Computed properties of Ta3TiRu4Ni4Pt4 (Immm)

This crystal was derived from TaRuCoPt (Pmmm) by replacing Co by Ni, then replacing 25% of the Ta by Ti in an ordered pattern.

How was it computed?
The geometry is from r2SCAN (VASP, 450 eV cutoff) under symmetry constraints. Values from the machine-learned potential MACE-MPA-0 follow a separate relaxation.

Computing times, on virtual CPUs of a shared AMD EPYC server
Method | k-points | One run
r2SCAN (VASP) | 6×6×6 | not given
r2SCAN (GPAW) | 6×6×6 | 18 min on 8 CPUs
MACE-MPA-0 | n/a | under 1 s on 1 CPU
One run is the wall time to compute the 16-atom cell from scratch, at fixed geometry with those k-points, plus any analysis of its bands, orbitals and charges, which differs between methods.

The properties listed below are for a state with no moment on Ni. The density of states is a broadened average over interpolated bands, and can be 20% or more from the value at the Fermi level itself.

Where are the atoms?
The crystal is orthorhombic (Immm). Its primitive cell in fractional coordinates:
a, b, c = 6.626, 6.626, 6.626 Å; α, β, γ = 110.27°, 105.96°, 112.25°
Ni 0.2507 0.7493 0
Ni 0.2507 0.2507 0.5014
Ni 0.7493 0.7493 0.4986
Ni 0.7493 0.2507 0
Ru 0.2482 0.9992 0.751
Ru 0.2482 0.4971 0.249
Ru 0.7518 0.0008 0.249
Ru 0.7518 0.5029 0.751
Ti 0 0 0
Ta 0 0.5 0.5
Ta 0.5 0 0.5
Ta 0.5 0.5 0
Pt 0.4975 0.2485 0.249
Pt 0.5025 0.7515 0.751
Pt 0.9996 0.2485 0.751
Pt 0.0004 0.7515 0.249

What does the calculation predict?
Property | r2SCAN | MACE-MPA-0
Formation energy (eV/atom) | −0.522 | −0.507
Volume per atom (Å³) | 13.96 | 14.25
Bulk modulus (GPa) | n/a | 262
Density of states within 0.4 eV of E_F (states/eV per atom) | 0.70 | n/a

It has no band gap in r2SCAN, and the states at the Fermi level are mainly Ni d, Ru d and Pt d.

What is known of its stability?
At 0 K, MACE-MPA-0 finds no imaginary vibration at the zone centre. Its r2SCAN energy of mixing from TaRuNiPt and TiRuNiPt in the Pmmm structure is −5 meV/atom.